Relaxed structures: BaCaC2O6

Films of BaCaC2O6 with (010) faces were cut to different thicknesses. Each has the bulk's composition, and bare surfaces. The in-plane lattice was held at the bulk's, and all atoms relaxed.

BaCaC2O6 (P21/m), relaxed in r2SCAN:
{"group": "P2_1/m", "cell": {"a": 6.541, "b": 5.248, "c": 8.092, "beta": 106.21}, "sites": [["Ba", "2e", 0.2103, 0.75, 0.3519], ["C", "2e", 0.247, 0.25, 0.1147], ["C", "2e", 0.2521, 0.25, 0.601], ["Ca", "2e", 0.3037, 0.75, 0.8768], ["O", "2e", 0.0626, 0.25, 0.1362], ["O", "2e", 0.3599, 0.25, 0.4915], ["O", "4f", 0.1922, 0.0382, 0.6538], ["O", "4f", 0.3476, 0.0394, 0.1064]]}

BaCaC2O6 (P21/m), relaxed in PBEsol:
{"group": "P2_1/m", "cell": {"a": 6.507, "b": 5.215, "c": 8.057, "beta": 106.12}, "sites": [["Ba", "2e", 0.2115, 0.75, 0.354], ["C", "2e", 0.2478, 0.25, 0.1167], ["C", "2e", 0.2514, 0.25, 0.6005], ["Ca", "2e", 0.3033, 0.75, 0.877], ["O", "2e", 0.0624, 0.25, 0.139], ["O", "2e", 0.3614, 0.25, 0.4909], ["O", "4f", 0.1901, 0.0363, 0.653], ["O", "4f", 0.3492, 0.0374, 0.1082]]}

The (010) surface of BaCaC2O6 (P21/m), 5.2 Å film, relaxed in r2SCAN:
20
Lattice="8.094 -0.0069 0 -1.82 6.2822 0 0 0 17.8366" pbc="T T F"
O 6.037 3.969 6.414
O 0.795 5.04 7.011
C 5.964 4.717 7.417
O 5.637 5.961 7.425
Ca 6.639 1.993 7.551
O 2.56 3.846 7.728
C 1.57 4.627 7.908
Ba 2.289 1.188 8.069
O 6.195 4.134 8.612
O 4.9 1.195 8.669
O 0.079 2.142 9.225
O 1.373 5.081 9.167
Ba 3.985 5.087 9.768
C 4.704 1.649 9.928
O 3.714 2.429 10.108
Ca -0.365 4.283 10.286
O 0.637 0.315 10.411
C 0.31 1.558 10.419
O 5.479 1.236 10.826
O 0.237 2.307 11.423

The (010) surface of BaCaC2O6 (P21/m), 5.2 Å film, relaxed in PBEsol:
20
Lattice="8.0566 0 0 -1.8063 6.251 0 0 0 17.8366" pbc="T T F"
O 6.084 3.939 6.417
O 0.959 5.239 6.892
C 5.96 4.691 7.42
O 5.585 5.924 7.42
Ca 6.598 1.959 7.57
O 2.527 3.817 7.673
C 1.597 4.684 7.821
Ba 2.306 1.239 8.126
O 6.184 4.115 8.622
O 4.912 1.181 8.741
O 1.338 5.07 9.095
O 0.066 2.136 9.214
Ba 3.945 5.012 9.711
C 4.653 1.567 10.015
O 3.723 2.434 10.164
Ca -0.347 4.292 10.267
O 0.665 0.328 10.416
C 0.291 1.56 10.417
O 5.291 1.012 10.945
O 0.166 2.312 11.419

The (010) surface of BaCaC2O6 (P21/m), 7.8 Å film, relaxed in r2SCAN:
30
Lattice="8.094 -0.0069 0 -1.82 6.2822 0 0 0 20.4443" pbc="T T F"
O 6.259 3.633 6.79
O 2.32 5.962 6.904
O 5.992 5.875 7.011
Ca 6.312 1.37 7.429
C 6.004 4.664 7.492
O 2.688 3.866 7.632
C 2.045 4.968 7.667
Ba 2.153 1.247 7.8
O 1.122 5.117 8.604
O 5.765 4.523 8.77
O 4.904 1.119 9.114
O -0.229 2.1 9.11
O 0.897 0.52 10.222
C 0.128 1.535 10.222
C 4.369 1.47 10.222
O 3.251 2.101 10.222
Ca -0.526 4.39 10.222
Ba 3.587 4.722 10.222
O 4.904 1.119 11.33
O -0.229 2.1 11.335
O 5.765 4.523 11.675
O 1.122 5.117 11.841
Ba 2.153 1.247 12.645
O 2.688 3.866 12.812
C 2.045 4.968 12.777
Ca 6.312 1.37 13.015
C 6.004 4.664 12.952
O 5.992 5.875 13.433
O 2.32 5.962 13.54
O 6.259 3.633 13.654

The (010) surface of BaCaC2O6 (P21/m), 7.8 Å film, relaxed in PBEsol:
30
Lattice="8.0566 0 0 -1.8063 6.251 0 0 0 20.4443" pbc="T T F"
O 6.275 3.691 6.785
O 2.184 5.847 6.862
O 5.989 5.93 7.057
Ca 6.359 1.474 7.484
C 5.99 4.703 7.51
O 2.638 3.791 7.676
C 1.977 4.891 7.685
Ba 2.163 1.204 7.819
O 1.1 5.071 8.667
O 5.715 4.522 8.778
O 4.935 1.046 9.108
O -0.199 2.144 9.109
O 0.908 0.543 10.222
C 4.398 1.403 10.222
C 0.152 1.57 10.222
O 3.282 2.038 10.222
Ca -0.538 4.396 10.222
Ba 3.535 4.65 10.222
O 4.935 1.046 11.337
O -0.199 2.144 11.335
O 5.715 4.522 11.666
O 1.1 5.071 11.777
Ba 2.163 1.204 12.625
O 2.638 3.791 12.769
C 1.977 4.891 12.759
C 5.99 4.703 12.935
Ca 6.359 1.474 12.96
O 5.989 5.93 13.387
O 2.184 5.847 13.583
O 6.275 3.691 13.66

The (010) surface of BaCaC2O6 (P21/m), 7.8 Å film, relaxed in HSE06:
30
Lattice="8.1765 0.0384 0 -1.8034 6.3123 0 0 0 20.4443" pbc="T T F"
O 6.388 3.849 6.752
O 2.071 5.776 6.783
O 6.065 6.057 7.096
Ca 6.532 1.646 7.52
C 6.093 4.827 7.506
O 2.621 3.803 7.686
C 1.945 4.885 7.67
Ba 2.228 1.202 7.794
O 1.143 5.114 8.689
O 5.841 4.593 8.76
O 5.087 1.058 9.113
O -0.129 2.207 9.12
O 0.937 0.598 10.222
C 4.546 1.406 10.222
C 0.211 1.632 10.222
O 3.439 2.029 10.222
Ca -0.514 4.48 10.222
Ba 3.615 4.686 10.222
O 5.087 1.058 11.331
O -0.129 2.207 11.324
O 5.841 4.593 11.684
O 1.143 5.114 11.755
Ba 2.228 1.202 12.65
O 2.621 3.803 12.758
C 1.945 4.885 12.774
Ca 6.532 1.646 12.924
C 6.093 4.827 12.939
O 6.065 6.057 13.348
O 6.388 3.849 13.692
O 2.071 5.776 13.661

The (010) surface of BaCaC2O6 (P21/m), 10.4 Å film, relaxed in r2SCAN:
40
Lattice="8.094 -0.0069 0 -1.82 6.2822 0 0 0 23.0519" pbc="T T F"
O 6.524 4.074 6.559
O 2.062 5.731 6.696
O 5.951 6.121 7.348
C 6.144 4.853 7.487
Ca 6.544 1.981 7.62
C 2.065 4.886 7.633
O 2.806 3.842 7.664
Ba 2.32 1.234 7.777
O 5.976 4.301 8.684
O 1.314 5.122 8.711
O 4.971 1.233 9.021
O 0.091 2.256 9.162
O 0.967 0.484 10.211
C 4.482 1.531 10.186
Ca -0.307 4.451 10.182
Ba 3.767 4.861 10.171
C 0.435 1.629 10.256
O 3.38 2.172 10.267
O 5.08 1.114 11.241
O 0.268 2.264 11.365
O 6.006 4.012 11.687
O 1.194 5.161 11.811
O 2.894 4.103 12.785
C 5.839 4.646 12.796
O 5.307 5.792 12.841
Ba 2.507 1.414 12.881
Ca 6.581 1.824 12.87
C 1.792 4.744 12.866
O 6.183 4.019 13.89
O 1.303 5.043 14.031
O 4.96 1.153 14.341
O 0.298 1.974 14.368
Ba 3.954 5.042 15.275
C 4.209 1.389 15.419
O 3.468 2.433 15.388
Ca -0.27 4.294 15.432
C 0.13 1.422 15.565
O 0.323 0.155 15.704
O 4.212 0.544 16.356
O -0.25 2.202 16.493

The (010) surface of BaCaC2O6 (P21/m), 10.4 Å film, relaxed in PBEsol:
40
Lattice="8.0566 0 0 -1.8063 6.251 0 0 0 23.0519" pbc="T T F"
O 6.482 4.077 6.572
O 1.964 5.663 6.693
O 5.948 6.147 7.347
C 6.119 4.874 7.498
Ca 6.538 2.015 7.642
O 2.779 3.811 7.697
C 2.023 4.851 7.658
Ba 2.313 1.227 7.816
O 5.946 4.333 8.705
O 1.317 5.117 8.767
O 4.947 1.233 8.985
O 0.103 2.29 9.173
O 0.986 0.505 10.204
C 4.481 1.514 10.169
Ca -0.315 4.457 10.204
Ba 3.729 4.815 10.162
C 0.451 1.652 10.263
O 3.38 2.16 10.282
O 5.099 1.076 11.207
O 0.29 2.279 11.382
O 5.961 3.972 11.67
O 1.151 5.176 11.845
Ca 6.565 1.794 12.848
O 2.87 4.091 12.769
C 5.799 4.599 12.789
O 5.264 5.746 12.848
Ba 2.521 1.436 12.89
C 1.769 4.737 12.883
O 6.148 3.961 13.879
O 1.303 5.018 14.067
O 4.933 1.134 14.285
O 0.304 1.918 14.347
Ba 3.937 5.024 15.236
C 4.228 1.401 15.394
O 3.471 2.44 15.355
Ca -0.288 4.236 15.41
C 0.131 1.377 15.554
O 0.302 0.104 15.705
O 4.286 0.588 16.359
O -0.231 2.174 16.48

The (010) surface of BaCaC2O6 (P21/m), 10.4 Å film, relaxed in HSE06:
40
Lattice="8.1765 0.0384 0 -1.8034 6.3123 0 0 0 23.0519" pbc="T T F"
O 6.534 4.156 6.56
O 1.868 5.611 6.668
O 6.061 6.23 7.309
C 6.219 4.969 7.476
Ca 6.666 2.092 7.628
O 2.773 3.845 7.707
C 2.004 4.864 7.665
Ba 2.363 1.237 7.791
O 6.082 4.455 8.688
O 1.371 5.178 8.79
O 5.025 1.294 8.927
O 0.123 2.322 9.17
C 4.607 1.543 10.126
Ba 3.821 4.856 10.14
O 1.011 0.555 10.188
C 0.47 1.688 10.249
Ca -0.302 4.531 10.22
O 3.52 2.18 10.294
O 5.263 1.089 11.12
O 0.295 2.299 11.363
O 6.078 4.052 11.688
O 1.11 5.262 11.931
Ca 6.675 1.82 12.832
O 2.853 4.171 12.758
C 5.903 4.663 12.803
Ba 2.552 1.495 12.912
C 1.766 4.808 12.926
O 5.362 5.796 12.864
O 6.251 4.029 13.882
O 1.348 5.057 14.125
O 5.002 1.173 14.262
O 0.291 1.895 14.364
O 3.6 2.505 15.345
Ba 4.01 5.113 15.26
C 4.369 1.487 15.387
Ca -0.293 4.259 15.424
C 0.154 1.382 15.576
O 0.312 0.12 15.743
O 4.505 0.74 16.384
O -0.161 2.194 16.492
